Pb2Zn2SSe3 (R3m)

This crystal was built from Pb2Cd2SSe3 (R3m; itself made from CdSe by substitution) by replacing Cd by Zn.

HSE06: hybrid DFT (our DFT code), gave the structure
r2SCAN: meta-GGA DFT (our DFT code), relaxed for itself
HISS+SOC: hybrid DFT (our DFT code), at the HSE06 geometry

Computing times, on virtual CPUs of a shared AMD EPYC server
Method | k-points | One run
HSE06 (our DFT code) | 6×6×6 | 57 s on 8 CPUs
r2SCAN (our DFT code) | 6×6×6 | 77 s on 1 CPU
HISS+SOC (our DFT code) | 4×4×4 | 3.7 min on 8 CPUs
One run is the wall time to compute the 8-atom cell from scratch, at fixed geometry with those k-points, plus any analysis of its bands, orbitals and charges, which differs between methods.

A machine-learned potential finds that this structure, once disturbed, distorts and gains at least 69 meV per atom. The formation energy's elemental references include the S8 molecule. HISS is a doubly range-separated hybrid on PBE, with exact exchange only at middle range.

Property | HSE06 | r2SCAN | HISS+SOC
Band gap (eV) | 1.08 | 0.70 | 0.94
Formation energy (eV/atom) | −0.595 | −0.622 | n/a
Volume per atom (Å³) | 28.99 | 28.53 | n/a
Harmonic-mean electron mass (m_e) | n/a | 0.739 | n/a

In HSE06 the gap is indirect. Local-orbital PBEsol in the program CP2K disagrees on the band gap, giving 0.30 eV. SG4 typically makes a semiconductor's gap 1.2 eV too narrow. SG4 in the program VASP disagrees on the band gap, giving 0.36 eV. mBJ in the program VASP has no result, as it failed a test of convergence.

At 0 K, PBEsol in our DFT code finds a vibration that is very soft or unstable.

The crystal is trigonal (R3m). Its primitive cell in POSCAR format:
Pb2Zn2SSe3
1.0
-4.0454 0 0
2.0227 -3.5034 0
2.0227 1.1678 16.3649
S Se Zn Pb
1 3 2 2
Direct
0.1593 0.0797 0.239
0.624 0.312 0.936
0.0893 0.5447 0.634
0.6219 0.8109 0.4328
0.9819 0.4909 0.4728
0.5147 0.7574 0.2721
0.0222 0.0111 0.0333
0.4866 0.2433 0.73